Orthorhombic YAgSi from first principles

The starting structure is a calculated one from the Open Quantum Materials Database.

r2SCAN: meta-GGA DFT (VASP), gave the structure
HSE06: hybrid DFT (VASP), at the r2SCAN geometry
PBEsol: plane-wave DFT (GPAW), relaxed for itself
PET-MAD-S 1.6: machine-learned potential, relaxed for itself

Computing times, on virtual CPUs of a shared AMD EPYC server
Method | k-points | One run
r2SCAN (VASP) | 5×8×4 | not given
r2SCAN (GPAW) | 5×8×4 | 4.5 min on 8 CPUs
PBEsol (GPAW) | 5×8×4 | 2.4 min on 8 CPUs
v2-sregTM (VASP) | 5×8×4 | not given
HSE06 (VASP) | 6×8×4 | not given
HSEsol (VASP) | 6×8×4 | not given
PET-MAD-S 1.6 | n/a | under 1 s on 1 CPU
One run is the wall time to compute the 12-atom cell from scratch, at fixed geometry with those k-points, plus any analysis of its bands, orbitals and charges, which differs between methods. HSE06 (VASP) takes its exact exchange from every second k-point along each axis. HSEsol (VASP) takes its exact exchange from every second k-point along each axis.

HSE06 tends to make a metal's bands too wide and its moments too large, so a GGA is often nearer to measurement. The density of states is a broadened average over interpolated bands, and can be 20% or more from the value at the Fermi level itself.

The crystal is orthorhombic (Pnma). Its primitive cell in POSCAR format:
YAgSi
1.0
7.1338 0 0
0 4.2099 0
0 0 8.0118
Si Y Ag
4 4 4
Direct
0.7575 0.25 0.3805
0.2425 0.75 0.6195
0.7425 0.75 0.8805
0.2575 0.25 0.1195
0.5222 0.25 0.6868
0.4778 0.75 0.3132
0.9778 0.75 0.1868
0.0222 0.25 0.8132
0.6476 0.25 0.0607
0.3524 0.75 0.9393
0.8524 0.75 0.5607
0.1476 0.25 0.4393

Formation energy (eV/atom): r2SCAN gives −0.640, PBEsol gives −0.673, PET-MAD-S 1.6 gives −0.657
Volume per atom (Å³): r2SCAN gives 20.05, PBEsol gives 19.34, PET-MAD-S 1.6 gives 20.01
Bulk modulus (GPa): PET-MAD-S 1.6 gives 91
Density of states within 0.4 eV of E_F (states/eV per atom): r2SCAN gives 0.20, HSE06 gives 0.14, PBEsol gives 0.27

It has no band gap in r2SCAN. It has none in HSE06 or HSEsol either.

At 0 K, PET-MAD-S 1.6 finds no imaginary vibration in a supercell of 24 atoms.